Orthorhombic Ti2TaSi3 from first principles

Ti2TaSi3 was modelled from Ti2MoAl3 (Cmmm) by replacing Mo by Ta, then replacing Al by Si.

How was it computed?
The geometry is from r2SCAN (VASP, 500 eV cutoff) under symmetry constraints. Single-point runs followed with RPA@r2SCAN (VASP). Values from PBEsol (Quantum ESPRESSO) and the machine-learned potential PET-MAD-S 1.6 follow a separate relaxation.

Computing times, on virtual CPUs of a shared AMD EPYC server
Method | k-points | One run
r2SCAN (VASP) | 10×10×9 | not given
r2SCAN (GPAW) | 10×10×9 | 6 min on 8 CPUs
PBEsol (Quantum ESPRESSO) | 10×10×9 | not given
RPA@r2SCAN (VASP) | n/a | not given
PET-MAD-S 1.6 | n/a | 1.6 s on 1 CPU
PBEsol+DMFT (w2dynamics) | 10×8×8 | not given
One run is the wall time to compute the 6-atom cell from scratch, at fixed geometry with those k-points, plus any analysis of its bands, orbitals and charges, which differs between methods. The RPA's time for a cell covers about twenty starts of its program, on the primitive cell and several k-meshes, which count as one run. DMFT's k-points and times are for primitive cells, which can have fewer atoms, and one run covers its bands and all the iterations of its loop.

The cell's proportions changed by 23% as it relaxed. The RPA's numerical error is about 5 meV per atom in a crystal with a clear gap and 15 in one without, or at times three times that, so it doesn't resolve smaller differences. The density of states is a broadened average over interpolated bands, and can be 20% or more from the value at the Fermi level itself.

What does the calculation predict?
Property | r2SCAN | PBEsol | RPA@r2SCAN | PET-MAD-S 1.6
Formation energy (eV/atom) | −0.426 | −0.516 | −0.370 | −0.427
Volume per atom (Å³) | 14.91 | 14.61 | n/a | 14.86
Density of states at E_F (states/eV per atom) | 0.58 | 0.65 | n/a | n/a

It has no band gap in r2SCAN, and the states at the Fermi level are mainly Ti d and Ta d. Dynamical mean-field theory (PBEsol+DMFT in w2dynamics; U = 3.7 eV and J = 0.57 eV on Ti d) describes the paramagnet at 600 K. Such results depend on U and J. The paramagnet is a Fermi liquid. It has a mass enhancement of 1.1 and no large unscreened d moment.

What is known of its stability?
At 0 K, PET-MAD-S 1.6 finds it unstable, with imaginary vibration at the zone centre (down to 55i cm⁻¹).

Where are the atoms?
The crystal is orthorhombic (Cmmm). Its primitive cell in POSCAR format:
Ti2TaSi3
1.0
2.2215 0 5.3658
2.2215 0 -5.3658
0 3.7532 0
Si Ti Ta
3 2 1
Direct
0.5 0.5 0.5
0.8301 0.1699 0.5
0.1699 0.8301 0.5
0.6661 0.3339 0
0.3339 0.6661 0
0 0 0